Tetragonal VCo5Si4 from first principles

VCo5Si4 was modelled from VRu5Si4 (P4/mmm) by replacing Ru by Co.

Method
The geometry is from PBEsol (VASP, 500 eV cutoff) under symmetry constraints. Single-point runs followed with r2SCAN (VASP). Values from the machine-learned potential PET-OMat-S follow a separate relaxation.

Computing times, on virtual CPUs of a shared AMD EPYC server
Method | k-points | One run
PBEsol (VASP) | 11×11×2 | not given
r2SCAN (VASP) | 11×11×2 | not given
PET-OMat-S | n/a | under 1 s on 1 CPU
PBEsol+DMFT (w2dynamics) | 14×14×2 | 11 min on 16 CPUs
One run is the wall time to compute the 10-atom cell from scratch, at fixed geometry with those k-points, plus any analysis of its bands, orbitals and charges, which differs between methods. DMFT's k-points and times are for primitive cells, which can have fewer atoms, and one run covers its bands and all the iterations of its loop.

The density of states is a broadened average over interpolated bands, and can be 20% or more from the value at the Fermi level itself. The spins were started parallel, and another order may lie lower.

Structure
Tetragonal, P4/mmm (No. 123), with a = 2.644 Å, c = 15.106 Å
Si 2g (0, 0, 0.2056), 2g (0, 0, 0.4013)
V 1a (0, 0, 0)
Co 1d (1/2, 1/2, 1/2), 2h (1/2, 1/2, 0.1161), 2h (1/2, 1/2, 0.3022)

Properties
Property | PBEsol | PET-OMat-S | r2SCAN
Formation energy (eV/atom) | −0.515 | −0.412 | n/a
Spin moment per atom (μB) | 0.16 | n/a | 0.29
Volume per atom (Å³) | 10.56 | 10.91 | n/a
Bulk modulus (GPa) | n/a | 214 | n/a
Density of states at E_F (states/eV per atom) | 0.70 | n/a | 0.50

It has no band gap in PBEsol, and the states at the Fermi level are mainly Co d and V d. Dynamical mean-field theory (PBEsol+DMFT in w2dynamics; U = 7.3 eV and J = 0.88 eV on Co d; U = 4.9 eV and J = 0.64 eV on V d) describes the paramagnet at 600 K. Such results depend on U and J. The paramagnet is a Fermi liquid. It has a mass enhancement of 1.4 and no large unscreened d moment.

Stability
At 0 K, PET-OMat-S finds no imaginary vibration at the zone centre.